Relaxed structures: PdCrSb2

Films of PdCrSb2 with (10-10) faces were cut to different thicknesses. Each has the bulk's composition, and bare surfaces. The in-plane lattice was held at the bulk's, and all atoms relaxed.

The (10-10) surface of PdCrSb2 (P-3m1), 3.5 Å film, spin-polarized, relaxed in PBEsol (Quantum ESPRESSO):
4
Lattice="4.0879 0 0 0 5.5183 0 0 0 15.353" pbc="T T F"
Sb 0 1.302 6.665
Pd 2.044 0 7.676
Cr 2.044 2.759 7.676
Sb 0 4.217 8.688

The (10-10) surface of PdCrSb2 (P-3m1), 7.1 Å film, spin-polarized, relaxed in PBEsol (Quantum ESPRESSO):
8
Lattice="4.0879 0 0 0 5.5183 0 0 0 18.8825" pbc="T T F"
Sb 0 1.223 6.597
Cr 2.044 2.655 7.671
Pd 2.044 5.477 7.831
Sb 0 4.058 8.733
Sb 2.044 1.46 10.149
Pd 0 0.042 11.051
Cr 0 2.863 11.212
Sb 2.044 4.295 12.285

The (10-10) surface of PdCrSb2 (P-3m1), 10.6 Å film, spin-polarized, relaxed in PBEsol (Quantum ESPRESSO):
12
Lattice="4.0879 0 0 0 5.5183 0 0 0 22.412" pbc="T T F"
Sb 0 1.198 6.593
Cr 2.044 2.631 7.667
Pd 2.044 5.437 7.839
Sb 0 4.036 8.788
Sb 2.044 1.418 10.091
Pd 0 0 11.206
Cr 0 2.759 11.206
Sb 2.044 4.1 12.321
Sb 0 1.482 13.624
Pd 2.044 0.081 14.573
Cr 2.044 2.887 14.745
Sb 0 4.321 15.819

The (10-10) surface of PdCrSb2 (P-3m1), 14.1 Å film, spin-polarized, relaxed in PBEsol (Quantum ESPRESSO):
16
Lattice="4.0879 0 0 0 5.5183 0 0 0 25.9415" pbc="T T F"
Sb 0 1.233 6.577
Cr 2.044 2.658 7.67
Pd 2.044 5.454 7.81
Sb 0 4.066 8.788
Sb 2.044 1.417 10.073
Cr 0 2.757 11.219
Pd 0 5.499 11.204
Sb 2.044 4.106 12.381
Sb 0 1.412 13.561
Pd 2.044 0.019 14.737
Cr 2.044 2.761 14.723
Sb 0 4.101 15.868
Sb 2.044 1.452 17.153
Pd 0 0.065 18.132
Cr 0 2.861 18.271
Sb 2.044 4.285 19.364
